Relaxed structures: Ga5P3AsSb

In Ga5P3AsSb, every Ga atom was replaced by B or Al. Each began in the structure of Ga5P3AsSb, and the atoms and the lattice relaxed within its symmetry.

Ga5P3AsSb (R3m), relaxed in r2SCAN (our DFT code):
{"group": "R3m", "cell": {"a": 3.98, "c": 48.882}, "sites": [["As", "3a", 0, 0, 0.7536], ["Ga", "3a", 0, 0, 0.2007], ["Ga", "3a", 0, 0, 0.4032], ["Ga", "3a", 0, 0, 0.5976], ["Ga", "3a", 0, 0, 0.8038], ["Ga", "3a", 0, 0, 0.9941], ["P", "3a", 0, 0, 0.1523], ["P", "3a", 0, 0, 0.5492], ["P", "3a", 0, 0, 0.9461], ["Sb", "3a", 0, 0, 0.3493]]}

Ga5P3AsSb (R3m), relaxed in PBEsol (our DFT code):
{"group": "R3m", "cell": {"a": 3.97, "c": 48.768}, "sites": [["As", "3a", 0, 0, 0.2463], ["Ga", "3a", 0, 0, 0.0061], ["Ga", "3a", 0, 0, 0.1959], ["Ga", "3a", 0, 0, 0.4025], ["Ga", "3a", 0, 0, 0.5967], ["Ga", "3a", 0, 0, 0.7992], ["P", "3a", 0, 0, 0.0541], ["P", "3a", 0, 0, 0.4509], ["P", "3a", 0, 0, 0.8477], ["Sb", "3a", 0, 0, 0.6506]]}

Ga5P3AsSb (R3m), relaxed in r2SCAN+rVV10 (our DFT code):
{"group": "R3m", "cell": {"a": 3.966, "c": 48.721}, "sites": [["As", "3a", 0, 0, 0.2464], ["Ga", "3a", 0, 0, 0.0059], ["Ga", "3a", 0, 0, 0.1962], ["Ga", "3a", 0, 0, 0.4024], ["Ga", "3a", 0, 0, 0.5968], ["Ga", "3a", 0, 0, 0.7993], ["P", "3a", 0, 0, 0.0539], ["P", "3a", 0, 0, 0.4508], ["P", "3a", 0, 0, 0.8478], ["Sb", "3a", 0, 0, 0.6506]]}

Ga5P3AsSb (R3m), relaxed in r2SCAN0 (our DFT code):
{"group": "R3m", "cell": {"a": 3.962, "c": 48.676}, "sites": [["As", "3a", 0, 0, 0.2465], ["Ga", "3a", 0, 0, 0.0057], ["Ga", "3a", 0, 0, 0.1963], ["Ga", "3a", 0, 0, 0.4023], ["Ga", "3a", 0, 0, 0.5968], ["Ga", "3a", 0, 0, 0.7993], ["P", "3a", 0, 0, 0.0538], ["P", "3a", 0, 0, 0.4508], ["P", "3a", 0, 0, 0.8478], ["Sb", "3a", 0, 0, 0.6506]]}

Ga5P3AsSb (R3m), relaxed in HSE06 (our DFT code):
{"group": "R3m", "cell": {"a": 3.988, "c": 48.99}, "sites": [["As", "3a", 0, 0, 0.2465], ["Ga", "3a", 0, 0, 0.0058], ["Ga", "3a", 0, 0, 0.1962], ["Ga", "3a", 0, 0, 0.4023], ["Ga", "3a", 0, 0, 0.5969], ["Ga", "3a", 0, 0, 0.7993], ["P", "3a", 0, 0, 0.0538], ["P", "3a", 0, 0, 0.4508], ["P", "3a", 0, 0, 0.8478], ["Sb", "3a", 0, 0, 0.6507]]}

Ga5P3AsSb (R3m), relaxed in LDA (CP2K):
{"group": "R3m", "cell": {"a": 3.943, "c": 48.418}, "sites": [["As", "3a", 0, 0, 0.7536], ["Ga", "3a", 0, 0, 0.2008], ["Ga", "3a", 0, 0, 0.4032], ["Ga", "3a", 0, 0, 0.5976], ["Ga", "3a", 0, 0, 0.804], ["Ga", "3a", 0, 0, 0.994], ["P", "3a", 0, 0, 0.1523], ["P", "3a", 0, 0, 0.5491], ["P", "3a", 0, 0, 0.946], ["Sb", "3a", 0, 0, 0.3493]]}

B5P3AsSb (R3m), relaxed in r2SCAN+rVV10 (our DFT code):
{"group": "R3m", "cell": {"a": 3.343, "c": 41.051}, "sites": [["As", "3a", 0, 0, 0.7538], ["B", "3a", 0, 0, 0.2008], ["B", "3a", 0, 0, 0.4036], ["B", "3a", 0, 0, 0.5974], ["B", "3a", 0, 0, 0.8045], ["B", "3a", 0, 0, 0.9929], ["P", "3a", 0, 0, 0.1529], ["P", "3a", 0, 0, 0.5496], ["P", "3a", 0, 0, 0.9462], ["Sb", "3a", 0, 0, 0.3483]]}

B5P3AsSb (R3m), relaxed in LDA (CP2K):
{"group": "R3m", "cell": {"a": 3.314, "c": 40.663}, "sites": [["As", "3a", 0, 0, 0.7538], ["B", "3a", 0, 0, 0.2009], ["B", "3a", 0, 0, 0.4035], ["B", "3a", 0, 0, 0.5974], ["B", "3a", 0, 0, 0.8046], ["B", "3a", 0, 0, 0.9929], ["P", "3a", 0, 0, 0.1529], ["P", "3a", 0, 0, 0.5495], ["P", "3a", 0, 0, 0.9461], ["Sb", "3a", 0, 0, 0.3484]]}

Al5P3AsSb (R3m), relaxed in r2SCAN+rVV10 (our DFT code):
{"group": "R3m", "cell": {"a": 3.986, "c": 49.018}, "sites": [["Al", "3a", 0, 0, 0.2006], ["Al", "3a", 0, 0, 0.4037], ["Al", "3a", 0, 0, 0.5974], ["Al", "3a", 0, 0, 0.8039], ["Al", "3a", 0, 0, 0.9939], ["As", "3a", 0, 0, 0.7538], ["P", "3a", 0, 0, 0.1522], ["P", "3a", 0, 0, 0.549], ["P", "3a", 0, 0, 0.9457], ["Sb", "3a", 0, 0, 0.3498]]}

Al5P3AsSb (R3m), relaxed in r2SCAN0 (our DFT code):
{"group": "R3m", "cell": {"a": 3.979, "c": 48.935}, "sites": [["Al", "3a", 0, 0, 0.2006], ["Al", "3a", 0, 0, 0.4036], ["Al", "3a", 0, 0, 0.5975], ["Al", "3a", 0, 0, 0.8038], ["Al", "3a", 0, 0, 0.994], ["As", "3a", 0, 0, 0.7538], ["P", "3a", 0, 0, 0.1522], ["P", "3a", 0, 0, 0.549], ["P", "3a", 0, 0, 0.9458], ["Sb", "3a", 0, 0, 0.3497]]}

Al5P3AsSb (R3m), held on the lattice of Ga5P3AsSb, relaxed in r2SCAN (our DFT code):
{"group": "R3m", "cell": {"a": 3.981, "c": 48.877}, "sites": [["Al", "3a", 0, 0, 0.0061], ["Al", "3a", 0, 0, 0.1961], ["Al", "3a", 0, 0, 0.4026], ["Al", "3a", 0, 0, 0.5963], ["Al", "3a", 0, 0, 0.7994], ["As", "3a", 0, 0, 0.2462], ["P", "3a", 0, 0, 0.0544], ["P", "3a", 0, 0, 0.451], ["P", "3a", 0, 0, 0.8478], ["Sb", "3a", 0, 0, 0.6502]]}

Al5P3AsSb (R3m), held on the lattice of Ga5P3AsSb, relaxed in PBEsol (our DFT code):
{"group": "R3m", "cell": {"a": 3.972, "c": 48.738}, "sites": [["Al", "3a", 0, 0, 0.2007], ["Al", "3a", 0, 0, 0.4038], ["Al", "3a", 0, 0, 0.5973], ["Al", "3a", 0, 0, 0.8042], ["Al", "3a", 0, 0, 0.9937], ["As", "3a", 0, 0, 0.754], ["P", "3a", 0, 0, 0.1522], ["P", "3a", 0, 0, 0.5489], ["P", "3a", 0, 0, 0.9454], ["Sb", "3a", 0, 0, 0.3499]]}

Al5P3AsSb (R3m), held on the lattice of Ga5P3AsSb, relaxed in r2SCAN+rVV10 (our DFT code):
{"group": "R3m", "cell": {"a": 3.967, "c": 48.704}, "sites": [["Al", "3a", 0, 0, 0.0061], ["Al", "3a", 0, 0, 0.1961], ["Al", "3a", 0, 0, 0.4026], ["Al", "3a", 0, 0, 0.5963], ["Al", "3a", 0, 0, 0.7994], ["As", "3a", 0, 0, 0.2462], ["P", "3a", 0, 0, 0.0544], ["P", "3a", 0, 0, 0.451], ["P", "3a", 0, 0, 0.8478], ["Sb", "3a", 0, 0, 0.6501]]}

Al5P3AsSb (R3m), held on the lattice of Ga5P3AsSb, relaxed in HSE06 (our DFT code):
{"group": "R3m", "cell": {"a": 3.988, "c": 48.999}, "sites": [["Al", "3a", 0, 0, 0.2007], ["Al", "3a", 0, 0, 0.4036], ["Al", "3a", 0, 0, 0.5974], ["Al", "3a", 0, 0, 0.804], ["Al", "3a", 0, 0, 0.9939], ["As", "3a", 0, 0, 0.7538], ["P", "3a", 0, 0, 0.1523], ["P", "3a", 0, 0, 0.549], ["P", "3a", 0, 0, 0.9457], ["Sb", "3a", 0, 0, 0.3497]]}

Al5P3AsSb (R3m), held on the lattice of Ga5P3AsSb, relaxed in LDA (CP2K):
{"group": "R3m", "cell": {"a": 3.945, "c": 48.384}, "sites": [["Al", "3a", 0, 0, 0.2007], ["Al", "3a", 0, 0, 0.4036], ["Al", "3a", 0, 0, 0.5974], ["Al", "3a", 0, 0, 0.804], ["Al", "3a", 0, 0, 0.9939], ["As", "3a", 0, 0, 0.7538], ["P", "3a", 0, 0, 0.1522], ["P", "3a", 0, 0, 0.549], ["P", "3a", 0, 0, 0.9456], ["Sb", "3a", 0, 0, 0.3497]]}
